Crystal record: Cd4HgTe5 (I-4m2)

The starting structure is that of CdTe (F-43m), with 1/5 of the Cd replaced by Hg in one ordered arrangement.

How was it computed?
r2SCAN: meta-GGA DFT (our DFT code), gave the structure
HSE06: hybrid DFT (our DFT code), at the r2SCAN geometry

Computing times, on virtual CPUs of a shared AMD EPYC server
Method | k-points | One run
r2SCAN (our DFT code) | 5×5×5 | 3.1 min on 1 CPU
r2SCAN+rVV10 (our DFT code) | 5×5×5 | 84 s on 1 CPU
rMGGAC (VASP) | 5×5×5 | not given
HISS (our DFT code) | 3×3×3 | 1.8 min on 2 CPUs
HSE06 (our DFT code) | 3×3×3 | 1.7 min on 2 CPUs
One run is the wall time to compute the 10-atom cell from scratch, at fixed geometry with those k-points, plus any analysis of its bands, orbitals and charges, which differs between methods.

Spin-orbit coupling is left out of the properties listed below, though the crystal holds Hg and Te. For the thermal conductivity, force constants were fitted to randomly displaced supercells, with k-meshes of their own, for the phonons' Boltzmann equation with three-phonon, four-phonon and isotope scattering. The crystal is perfect, ordered and at its 0 K volume, and conduction and scattering by electrons are left out. With r2SCAN or PBEsol, half of about 90 measured crystals came within a fifth and nine in ten within a factor of 2, not counting the softest and most anharmonic, for which no value is given. Heat that tunnels between modes is added, by Wigner's formula. A random alloy can conduct several times less than an ordered one, and tens of times less if its masses differ widely. A learned potential lacks long-range dipole forces, and is typically 10 to 25% from DFT.

Where are the atoms?
The crystal is tetragonal (I-4m2). Its primitive cell in JSON:
{"lattice_angstrom": [[0.0, -4.6477, 0.0], [-4.6477, 0.0, 0.0], [2.3238, -2.3238, -16.3483]], "species": ["Cd", "Cd", "Cd", "Cd", "Te", "Te", "Te", "Te", "Te", "Hg"], "fractional": [[0.7, 0.3, 0.5999], [0.1001, 0.8999, 0.7998], [0.8999, 0.1001, 0.2002], [0.3, 0.7, 0.4001], [0.0503, 0.4497, 0.8994], [0.4497, 0.0503, 0.1006], [0.8499, 0.6501, 0.3002], [0.25, 0.25, 0.5], [0.6501, 0.8499, 0.6998], [0.5, 0.5, 0.0]]}

What does the calculation predict?
Band gap (eV): r2SCAN gives 0.77, HSE06 gives 1.12
Formation energy (eV/atom): r2SCAN gives −0.490
Volume per atom (Å³): r2SCAN gives 35.31
Mean lattice thermal conductivity at 300 K (W/(m K)): r2SCAN gives 1.59

In r2SCAN the gap is direct; the valence edge is mainly Te p; the conduction edge is mainly Cd s and Te s. OptB88-vdW in the program VASP disagrees on the band gap, giving 0.20 eV. rMGGAC in the program VASP disagrees on the band gap, giving 1.68 eV.

What has been measured?
The measured band gap is 1.05 eV at 300 K (Kosyachenko et al., 2007; on samples of about this composition whose sites are disordered), while HSE06 gives 1.12 eV.

What is known of its stability?
At 0 K, r2SCAN finds no imaginary vibration at the zone centre.